Relaxed structures: PtCoNi2Si4

A uniaxial stress strained PtCoNi2Si4 along [010]. Positive strain is tensile. Indices refer to the conventional cell of the ordered crystal (Pm). The atoms and the rest of the lattice relaxed, so that the only stress is the imposed one.

PtCoNi2Si4 (Pm), -1.6% uniaxial strain along [010], relaxed in PBEsol (VASP):
{"group": "Pm", "cell": {"a": 5.242, "b": 3.304, "c": 5.754, "beta": 90.37}, "sites": [["Co", "1a", 0.0057, 0, 0.8109], ["Ni", "1b", 0.4964, 0.5, 0.3025], ["Ni", "1b", 0.9886, 0.5, 0.1923], ["Pt", "1a", 0.5065, 0, 0.6874], ["Si", "1a", 0.1711, 0, 0.4127], ["Si", "1a", 0.6903, 0, 0.0851], ["Si", "1b", 0.302, 0.5, 0.9327], ["Si", "1b", 0.8394, 0.5, 0.5764]]}

PtCoNi2Si4 (Pm), -0.8% uniaxial strain along [010], relaxed in PBEsol (VASP):
{"group": "Pm", "cell": {"a": 5.219, "b": 3.331, "c": 5.738, "beta": 90.36}, "sites": [["Co", "1a", 0.006, 0, 0.8106], ["Ni", "1b", 0.4961, 0.5, 0.3026], ["Ni", "1b", 0.9885, 0.5, 0.1923], ["Pt", "1a", 0.5066, 0, 0.6876], ["Si", "1a", 0.1705, 0, 0.4114], ["Si", "1a", 0.6904, 0, 0.0866], ["Si", "1b", 0.3021, 0.5, 0.9312], ["Si", "1b", 0.8398, 0.5, 0.5776]]}

PtCoNi2Si4 (Pm), +0.8% uniaxial strain along [010], relaxed in PBEsol (VASP):
{"group": "Pm", "cell": {"a": 5.183, "b": 3.385, "c": 5.702, "beta": 90.35}, "sites": [["Co", "1a", 0.0064, 0, 0.8102], ["Ni", "1b", 0.4955, 0.5, 0.3031], ["Ni", "1b", 0.9882, 0.5, 0.1921], ["Pt", "1a", 0.507, 0, 0.6879], ["Si", "1a", 0.1695, 0, 0.4087], ["Si", "1a", 0.6904, 0, 0.0896], ["Si", "1b", 0.3026, 0.5, 0.928], ["Si", "1b", 0.8403, 0.5, 0.5803]]}

PtCoNi2Si4 (Pm), +1.6% uniaxial strain along [010], relaxed in PBEsol (VASP):
{"group": "Pm", "cell": {"a": 5.169, "b": 3.412, "c": 5.681, "beta": 90.33}, "sites": [["Co", "1a", 0.0066, 0, 0.8101], ["Ni", "1b", 0.4953, 0.5, 0.3034], ["Ni", "1b", 0.9881, 0.5, 0.1919], ["Pt", "1a", 0.5072, 0, 0.6881], ["Si", "1a", 0.1691, 0, 0.4073], ["Si", "1a", 0.6904, 0, 0.0912], ["Si", "1b", 0.3028, 0.5, 0.9264], ["Si", "1b", 0.8405, 0.5, 0.5816]]}

PtCoNi2Si4 (Pm), +1.6% uniaxial strain along [010], other dimensions held, relaxed in PBEsol (VASP):
{"group": "Pm", "cell": {"a": 5.199, "b": 3.412, "c": 5.721, "beta": 90.36}, "sites": [["Co", "1a", 0.0059, 0, 0.8096], ["Ni", "1b", 0.4961, 0.5, 0.3026], ["Ni", "1b", 0.989, 0.5, 0.1927], ["Pt", "1a", 0.5065, 0, 0.6886], ["Si", "1a", 0.1698, 0, 0.4088], ["Si", "1a", 0.6912, 0, 0.0899], ["Si", "1b", 0.3021, 0.5, 0.9271], ["Si", "1b", 0.8394, 0.5, 0.5807]]}
